Relaxed structures: LaTiO3

Biaxial strain was applied to LaTiO3 in the (001) plane. Positive strain is tensile. Indices refer to the conventional cell of the ordered crystal (Pm-3m). The atoms and the rest of the lattice relaxed, so that the only stress is the imposed one.

LaTiO3 (Pm-3m), unstable to distortion according to a learned potential, relaxed in optB88-vdW (VASP):
{"group": "Pm-3m", "cell": {"a": 3.946}, "sites": [["La", "1b", 0.5, 0.5, 0.5], ["O", "3d", 0, 0, 0.5], ["Ti", "1a", 0, 0, 0]]}

LaTiO3 (Pm-3m), unstable to distortion according to a learned potential, relaxed in r2SCAN+rVV10 (VASP):
{"group": "Pm-3m", "cell": {"a": 3.926}, "sites": [["La", "1b", 0.5, 0.5, 0.5], ["O", "3d", 0, 0, 0.5], ["Ti", "1a", 0, 0, 0]]}

LaTiO3 (Pm-3m), unstable to distortion according to a learned potential, relaxed in WC (SIESTA):
{"group": "Pm-3m", "cell": {"a": 3.917}, "sites": [["La", "1b", 0.5, 0.5, 0.5], ["O", "3d", 0, 0, 0.5], ["Ti", "1a", 0, 0, 0]]}

LaTiO3 (Pm-3m), -2.4% biaxial strain in the (001) plane, relaxed in r2SCAN (VASP):
{"group": "P4/mmm", "cell": {"a": 3.841, "c": 4.014}, "sites": [["La", "1d", 0.5, 0.5, 0.5], ["O", "1b", 0, 0, 0.5], ["O", "2f", 0, 0.5, 0], ["Ti", "1a", 0, 0, 0]]}

LaTiO3 (Pm-3m), -2.4% biaxial strain in the (001) plane, relaxed in PBEsol (Quantum ESPRESSO):
{"group": "P4/mmm", "cell": {"a": 3.814, "c": 3.985}, "sites": [["La", "1d", 0.5, 0.5, 0.5], ["O", "1b", 0, 0, 0.5], ["O", "2f", 0, 0.5, 0], ["Ti", "1a", 0, 0, 0]]}

LaTiO3 (Pm-3m), -2.4% biaxial strain in the (001) plane, relaxed in optB88-vdW (VASP):
{"group": "P4/mmm", "cell": {"a": 3.852, "c": 4.022}, "sites": [["La", "1d", 0.5, 0.5, 0.5], ["O", "1b", 0, 0, 0.5], ["O", "2f", 0, 0.5, 0], ["Ti", "1a", 0, 0, 0]]}

LaTiO3 (Pm-3m), -2.4% biaxial strain in the (001) plane, relaxed in r2SCAN+rVV10 (VASP):
{"group": "P4/mmm", "cell": {"a": 3.832, "c": 4.004}, "sites": [["La", "1d", 0.5, 0.5, 0.5], ["O", "1b", 0, 0, 0.5], ["O", "2f", 0, 0.5, 0], ["Ti", "1a", 0, 0, 0]]}

LaTiO3 (Pm-3m), -2.4% biaxial strain in the (001) plane, relaxed in WC (SIESTA):
{"group": "P4/mmm", "cell": {"a": 3.823, "c": 3.99}, "sites": [["La", "1d", 0.5, 0.5, 0.5], ["O", "1b", 0, 0, 0.5], ["O", "2f", 0, 0.5, 0], ["Ti", "1a", 0, 0, 0]]}

LaTiO3 (Pm-3m), -1.2% biaxial strain in the (001) plane, relaxed in r2SCAN (VASP):
{"group": "P4/mmm", "cell": {"a": 3.889, "c": 3.977}, "sites": [["La", "1d", 0.5, 0.5, 0.5], ["O", "1b", 0, 0, 0.5], ["O", "2f", 0, 0.5, 0], ["Ti", "1a", 0, 0, 0]]}

LaTiO3 (Pm-3m), -1.2% biaxial strain in the (001) plane, relaxed in PBEsol (Quantum ESPRESSO):
{"group": "P4/mmm", "cell": {"a": 3.861, "c": 3.947}, "sites": [["La", "1d", 0.5, 0.5, 0.5], ["O", "1b", 0, 0, 0.5], ["O", "2f", 0, 0.5, 0], ["Ti", "1a", 0, 0, 0]]}

LaTiO3 (Pm-3m), -1.2% biaxial strain in the (001) plane, relaxed in optB88-vdW (VASP):
{"group": "P4/mmm", "cell": {"a": 3.899, "c": 3.986}, "sites": [["La", "1d", 0.5, 0.5, 0.5], ["O", "1b", 0, 0, 0.5], ["O", "2f", 0, 0.5, 0], ["Ti", "1a", 0, 0, 0]]}

LaTiO3 (Pm-3m), -1.2% biaxial strain in the (001) plane, relaxed in r2SCAN+rVV10 (VASP):
{"group": "P4/mmm", "cell": {"a": 3.879, "c": 3.967}, "sites": [["La", "1d", 0.5, 0.5, 0.5], ["O", "1b", 0, 0, 0.5], ["O", "2f", 0, 0.5, 0], ["Ti", "1a", 0, 0, 0]]}

LaTiO3 (Pm-3m), -1.2% biaxial strain in the (001) plane, relaxed in WC (SIESTA):
{"group": "P4/mmm", "cell": {"a": 3.87, "c": 3.953}, "sites": [["La", "1d", 0.5, 0.5, 0.5], ["O", "1b", 0, 0, 0.5], ["O", "2f", 0, 0.5, 0], ["Ti", "1a", 0, 0, 0]]}

LaTiO3 (Pm-3m), +1.2% biaxial strain in the (001) plane, relaxed in r2SCAN (VASP):
{"group": "P4/mmm", "cell": {"a": 3.983, "c": 3.898}, "sites": [["La", "1d", 0.5, 0.5, 0.5], ["O", "1b", 0, 0, 0.5], ["O", "2f", 0, 0.5, 0], ["Ti", "1a", 0, 0, 0]]}

LaTiO3 (Pm-3m), +1.2% biaxial strain in the (001) plane, relaxed in PBEsol (Quantum ESPRESSO):
{"group": "P4/mmm", "cell": {"a": 3.955, "c": 3.872}, "sites": [["La", "1d", 0.5, 0.5, 0.5], ["O", "1b", 0, 0, 0.5], ["O", "2f", 0, 0.5, 0], ["Ti", "1a", 0, 0, 0]]}

LaTiO3 (Pm-3m), +1.2% biaxial strain in the (001) plane, relaxed in optB88-vdW (VASP):
{"group": "P4/mmm", "cell": {"a": 3.994, "c": 3.909}, "sites": [["La", "1d", 0.5, 0.5, 0.5], ["O", "1b", 0, 0, 0.5], ["O", "2f", 0, 0.5, 0], ["Ti", "1a", 0, 0, 0]]}

LaTiO3 (Pm-3m), +1.2% biaxial strain in the (001) plane, relaxed in r2SCAN+rVV10 (VASP):
{"group": "P4/mmm", "cell": {"a": 3.973, "c": 3.889}, "sites": [["La", "1d", 0.5, 0.5, 0.5], ["O", "1b", 0, 0, 0.5], ["O", "2f", 0, 0.5, 0], ["Ti", "1a", 0, 0, 0]]}

LaTiO3 (Pm-3m), +1.2% biaxial strain in the (001) plane, relaxed in WC (SIESTA):
{"group": "P4/mmm", "cell": {"a": 3.964, "c": 3.885}, "sites": [["La", "1d", 0.5, 0.5, 0.5], ["O", "1b", 0, 0, 0.5], ["O", "2f", 0, 0.5, 0], ["Ti", "1a", 0, 0, 0]]}

LaTiO3 (Pm-3m), +2.4% biaxial strain in the (001) plane, relaxed in r2SCAN (VASP):
{"group": "P4/mmm", "cell": {"a": 4.03, "c": 3.867}, "sites": [["La", "1d", 0.5, 0.5, 0.5], ["O", "1b", 0, 0, 0.5], ["O", "2f", 0, 0.5, 0], ["Ti", "1a", 0, 0, 0]]}

LaTiO3 (Pm-3m), +2.4% biaxial strain in the (001) plane, relaxed in PBEsol (Quantum ESPRESSO):
{"group": "P4/mmm", "cell": {"a": 4.001, "c": 3.842}, "sites": [["La", "1d", 0.5, 0.5, 0.5], ["O", "1b", 0, 0, 0.5], ["O", "2f", 0, 0.5, 0], ["Ti", "1a", 0, 0, 0]]}

LaTiO3 (Pm-3m), +2.4% biaxial strain in the (001) plane, relaxed in optB88-vdW (VASP):
{"group": "P4/mmm", "cell": {"a": 4.041, "c": 3.879}, "sites": [["La", "1d", 0.5, 0.5, 0.5], ["O", "1b", 0, 0, 0.5], ["O", "2f", 0, 0.5, 0], ["Ti", "1a", 0, 0, 0]]}

LaTiO3 (Pm-3m), +2.4% biaxial strain in the (001) plane, relaxed in r2SCAN+rVV10 (VASP):
{"group": "P4/mmm", "cell": {"a": 4.021, "c": 3.858}, "sites": [["La", "1d", 0.5, 0.5, 0.5], ["O", "1b", 0, 0, 0.5], ["O", "2f", 0, 0.5, 0], ["Ti", "1a", 0, 0, 0]]}

LaTiO3 (Pm-3m), +2.4% biaxial strain in the (001) plane, relaxed in WC (SIESTA):
{"group": "P4/mmm", "cell": {"a": 4.011, "c": 3.856}, "sites": [["La", "1d", 0.5, 0.5, 0.5], ["O", "1b", 0, 0, 0.5], ["O", "2f", 0, 0.5, 0], ["Ti", "1a", 0, 0, 0]]}

LaTiO3 (Pm-3m), +2.4% biaxial strain in the (001) plane, other dimensions held, relaxed in r2SCAN (VASP):
{"group": "P4/mmm", "cell": {"a": 4.03, "c": 3.936}, "sites": [["La", "1d", 0.5, 0.5, 0.5], ["O", "1b", 0, 0, 0.5], ["O", "2f", 0, 0.5, 0], ["Ti", "1a", 0, 0, 0]]}

LaTiO3 (Pm-3m), +2.4% biaxial strain in the (001) plane, other dimensions held, relaxed in PBEsol (Quantum ESPRESSO):
{"group": "P4/mmm", "cell": {"a": 4.001, "c": 3.908}, "sites": [["La", "1d", 0.5, 0.5, 0.5], ["O", "1b", 0, 0, 0.5], ["O", "2f", 0, 0.5, 0], ["Ti", "1a", 0, 0, 0]]}

LaTiO3 (Pm-3m), +2.4% biaxial strain in the (001) plane, other dimensions held, relaxed in optB88-vdW (VASP):
{"group": "P4/mmm", "cell": {"a": 4.041, "c": 3.946}, "sites": [["La", "1d", 0.5, 0.5, 0.5], ["O", "1b", 0, 0, 0.5], ["O", "2f", 0, 0.5, 0], ["Ti", "1a", 0, 0, 0]]}

LaTiO3 (Pm-3m), +2.4% biaxial strain in the (001) plane, other dimensions held, relaxed in r2SCAN+rVV10 (VASP):
{"group": "P4/mmm", "cell": {"a": 4.021, "c": 3.926}, "sites": [["La", "1d", 0.5, 0.5, 0.5], ["O", "1b", 0, 0, 0.5], ["O", "2f", 0, 0.5, 0], ["Ti", "1a", 0, 0, 0]]}

LaTiO3 (Pm-3m), +2.4% biaxial strain in the (001) plane, other dimensions held, relaxed in WC (SIESTA):
{"group": "P4/mmm", "cell": {"a": 4.011, "c": 3.917}, "sites": [["La", "1d", 0.5, 0.5, 0.5], ["O", "1b", 0, 0, 0.5], ["O", "2f", 0, 0.5, 0], ["Ti", "1a", 0, 0, 0]]}
